Relaxed structures: In2BiO5

In In2BiO5, one O atom in 20 (next to 2 Bi and 2 In) was replaced by N or Cl. All runs used one cell of 32 atoms, in which the atoms and the lattice relaxed.

In2BiO5 (C2/c), relaxed in HSE06:
{"group": "C2/c", "cell": {"a": 10.976, "b": 5.68, "c": 7.7, "beta": 110.86}, "sites": [["Bi", "4a", 0, 0, 0], ["In", "8f", 0.1331, 0.4935, 0.2195], ["O", "4e", 0, 0.199, 0.75], ["O", "8f", 0.0769, 0.3465, 0.443], ["O", "8f", 0.1882, 0.1569, 0.1586]]}

In2BiO5 (C2/c), relaxed in HISS:
{"group": "C2/c", "cell": {"a": 10.913, "b": 5.638, "c": 7.638, "beta": 110.79}, "sites": [["Bi", "4a", 0, 0, 0], ["In", "8f", 0.1336, 0.4938, 0.2203], ["O", "4e", 0, 0.1967, 0.75], ["O", "8f", 0.0772, 0.3473, 0.4432], ["O", "8f", 0.1882, 0.1572, 0.1585]]}

N substituting for O (next to 2 Bi and 2 In) in In2BiO5 (C2/c), 1 in 20, relaxed in r2SCAN:
{"group": "C2", "cell": {"a": 11.023, "b": 5.664, "c": 15.355, "beta": 110.72}, "sites": [["Bi", "4c", 0.0005, 0.9961, 0.8746], ["Bi", "4c", 0.0015, 0.0026, 0.621], ["In", "4c", 0.1332, 0.4924, 0.9858], ["In", "4c", 0.1333, 0.5049, 0.7349], ["In", "4c", 0.1336, 0.5063, 0.236], ["In", "4c", 0.135, 0.504, 0.4874], ["N", "2b", 0, 0.7994, 0.5], ["O", "2a", 0, 0.7844, 0], ["O", "4c", 0.0037, 0.2012, 0.2601], ["O", "4c", 0.0744, 0.6369, 0.8438], ["O", "4c", 0.0778, 0.669, 0.349], ["O", "4c", 0.0781, 0.3407, 0.5969], ["O", "4c", 0.0821, 0.342, 0.0993], ["O", "4c", 0.1831, 0.1613, 0.452], ["O", "4c", 0.1837, 0.8499, 0.7017], ["O", "4c", 0.1905, 0.1605, 0.9538], ["O", "4c", 0.191, 0.8403, 0.2069]]}

N substituting for O (next to 2 Bi and 2 In) in In2BiO5 (C2/c), 1 in 20, relaxed in PBEsol:
{"group": "C2", "cell": {"a": 11.016, "b": 5.667, "c": 15.367, "beta": 110.69}, "sites": [["Bi", "4c", 0.0005, 0.9969, 0.3745], ["Bi", "4c", 0.0019, 0.0018, 0.1212], ["In", "4c", 0.133, 0.4926, 0.4853], ["In", "4c", 0.133, 0.505, 0.2346], ["In", "4c", 0.1332, 0.5067, 0.7354], ["In", "4c", 0.1348, 0.5036, 0.9869], ["N", "2a", 0, 0.7954, 0], ["O", "2b", 0, 0.7854, 0.5], ["O", "4c", 0.0029, 0.2016, 0.7582], ["O", "4c", 0.0749, 0.6407, 0.3442], ["O", "4c", 0.0769, 0.6667, 0.848], ["O", "4c", 0.0784, 0.3403, 0.0971], ["O", "4c", 0.0805, 0.3427, 0.5986], ["O", "4c", 0.1832, 0.1613, 0.952], ["O", "4c", 0.1849, 0.8488, 0.2021], ["O", "4c", 0.1902, 0.1595, 0.4535], ["O", "4c", 0.1905, 0.8413, 0.7061]]}

N substituting for O (next to 2 Bi and 2 In) in In2BiO5 (C2/c), 1 in 20, relaxed in HSE06:
{"group": "C2", "cell": {"a": 11.023, "b": 5.633, "c": 15.322, "beta": 110.82}, "sites": [["Bi", "4c", 0.0002, 0.9964, 0.8745], ["Bi", "4c", 0.0012, 0.0026, 0.6205], ["In", "4c", 0.1329, 0.5044, 0.735], ["In", "4c", 0.1336, 0.4934, 0.9861], ["In", "4c", 0.1344, 0.5071, 0.2364], ["In", "4c", 0.1352, 0.5046, 0.4882], ["N", "2b", 0, 0.8026, 0.5], ["O", "2a", 0, 0.7871, 0], ["O", "4c", 0.0041, 0.1976, 0.2621], ["O", "4c", 0.0729, 0.6341, 0.8429], ["O", "4c", 0.0772, 0.3391, 0.5968], ["O", "4c", 0.078, 0.672, 0.3503], ["O", "4c", 0.0834, 0.3411, 0.1001], ["O", "4c", 0.182, 0.1595, 0.4527], ["O", "4c", 0.1821, 0.851, 0.7003], ["O", "4c", 0.1901, 0.1608, 0.9543], ["O", "4c", 0.1913, 0.8416, 0.2079]]}

N substituting for O (next to 2 Bi and 2 In) in In2BiO5 (C2/c), 1 in 20, relaxed in HISS:
{"group": "C2", "cell": {"a": 10.958, "b": 5.586, "c": 15.187, "beta": 110.72}, "sites": [["Bi", "4c", 0.0001, 0.9956, 0.6256], ["Bi", "4c", 0.0008, 0.0033, 0.1199], ["In", "4c", 0.1334, 0.504, 0.2352], ["In", "4c", 0.1343, 0.4933, 0.4866], ["In", "4c", 0.135, 0.5058, 0.7373], ["In", "4c", 0.1357, 0.5065, 0.9889], ["N", "2a", 0, 0.8072, 0], ["O", "2b", 0, 0.7864, 0.5], ["O", "4c", 0.0055, 0.1977, 0.7644], ["O", "4c", 0.0725, 0.6296, 0.3426], ["O", "4c", 0.0771, 0.3392, 0.0965], ["O", "4c", 0.0788, 0.6748, 0.8512], ["O", "4c", 0.0851, 0.3403, 0.6008], ["O", "4c", 0.1806, 0.8524, 0.1997], ["O", "4c", 0.1815, 0.1599, 0.9529], ["O", "4c", 0.1902, 0.1608, 0.4546], ["O", "4c", 0.192, 0.8399, 0.7085]]}

Cl substituting for O (next to 2 Bi and 2 In) in In2BiO5 (C2/c), 1 in 20, relaxed in r2SCAN:
{"group": "C2", "cell": {"a": 10.88, "b": 5.84, "c": 15.661, "beta": 109.05}, "sites": [["Bi", "4c", 0.1195, 0.3652, 0.1195], ["Bi", "4c", 0.1622, 0.8693, 0.6508], ["Cl", "2b", 0, 0.0716, 0.5], ["In", "4c", 0.0967, 0.8605, 0.2286], ["In", "4c", 0.0979, 0.3615, 0.7284], ["In", "4c", 0.1504, 0.8787, 0.0195], ["In", "4c", 0.1557, 0.4317, 0.5215], ["O", "2a", 0, 0.5612, 0], ["O", "4c", 0.0169, 0.0203, 0.091], ["O", "4c", 0.0185, 0.5155, 0.2037], ["O", "4c", 0.023, 0.0312, 0.7157], ["O", "4c", 0.0253, 0.5458, 0.5981], ["O", "4c", 0.2226, 0.6927, 0.1478], ["O", "4c", 0.2291, 0.2177, 0.0411], ["O", "4c", 0.2373, 0.2615, 0.6594], ["O", "4c", 0.2396, 0.1417, 0.2266], ["O", "4c", 0.2472, 0.2402, 0.4511]]}

Cl substituting for O (next to 2 Bi and 2 In) in In2BiO5 (C2/c), 1 in 20, relaxed in PBEsol:
{"group": "C2", "cell": {"a": 10.882, "b": 5.835, "c": 15.663, "beta": 109.06}, "sites": [["Bi", "4c", 0.1195, 0.3664, 0.1196], ["Bi", "4c", 0.1617, 0.8695, 0.6503], ["Cl", "2b", 0, 0.0709, 0.5], ["In", "4c", 0.0966, 0.8608, 0.2284], ["In", "4c", 0.0981, 0.3611, 0.7285], ["In", "4c", 0.1504, 0.8795, 0.0197], ["In", "4c", 0.1556, 0.4308, 0.5215], ["O", "2a", 0, 0.5651, 0], ["O", "4c", 0.0168, 0.0217, 0.0912], ["O", "4c", 0.0186, 0.5162, 0.2044], ["O", "4c", 0.0237, 0.0295, 0.7155], ["O", "4c", 0.0253, 0.5443, 0.5976], ["O", "4c", 0.2231, 0.6957, 0.1486], ["O", "4c", 0.23, 0.2179, 0.0414], ["O", "4c", 0.2372, 0.2575, 0.6592], ["O", "4c", 0.2397, 0.1423, 0.2279], ["O", "4c", 0.2459, 0.239, 0.4502]]}

Cl substituting for O (next to 2 Bi and 2 In) in In2BiO5 (C2/c), 1 in 20, relaxed in HSE06:
{"group": "C2", "cell": {"a": 10.892, "b": 5.819, "c": 15.625, "beta": 108.74}, "sites": [["Bi", "4c", 0.1191, 0.3653, 0.1192], ["Bi", "4c", 0.1606, 0.868, 0.6507], ["Cl", "2b", 0, 0.0726, 0.5], ["In", "4c", 0.0966, 0.3611, 0.7282], ["In", "4c", 0.0978, 0.8608, 0.2281], ["In", "4c", 0.1501, 0.8804, 0.0185], ["In", "4c", 0.1565, 0.4304, 0.5224], ["O", "2a", 0, 0.5526, 0], ["O", "4c", 0.018, 0.0225, 0.0908], ["O", "4c", 0.0184, 0.515, 0.2028], ["O", "4c", 0.0238, 0.0298, 0.7172], ["O", "4c", 0.0265, 0.5448, 0.5986], ["O", "4c", 0.22, 0.6905, 0.1457], ["O", "4c", 0.2286, 0.2193, 0.0415], ["O", "4c", 0.2369, 0.2619, 0.6611], ["O", "4c", 0.2379, 0.1472, 0.2259], ["O", "4c", 0.2486, 0.2404, 0.4521]]}

Cl substituting for O (next to 2 Bi and 2 In) in In2BiO5 (C2/c), 1 in 20, relaxed in HISS:
{"group": "C2", "cell": {"a": 10.813, "b": 5.783, "c": 15.52, "beta": 109.0}, "sites": [["Bi", "4c", 0.1197, 0.614, 0.6193], ["Bi", "4c", 0.1608, 0.1184, 0.1508], ["Cl", "2a", 0, 0.3233, 0], ["In", "4c", 0.0967, 0.6121, 0.2286], ["In", "4c", 0.0975, 0.1103, 0.7284], ["In", "4c", 0.1506, 0.1294, 0.5185], ["In", "4c", 0.1566, 0.6816, 0.0221], ["O", "2b", 0, 0.7978, 0.5], ["O", "4c", 0.018, 0.271, 0.5908], ["O", "4c", 0.0198, 0.7635, 0.703], ["O", "4c", 0.0229, 0.2815, 0.2169], ["O", "4c", 0.026, 0.7971, 0.0988], ["O", "4c", 0.2205, 0.9384, 0.6456], ["O", "4c", 0.2284, 0.4687, 0.5414], ["O", "4c", 0.2366, 0.5165, 0.1606], ["O", "4c", 0.2389, 0.3954, 0.7247], ["O", "4c", 0.2491, 0.4915, 0.9525]]}
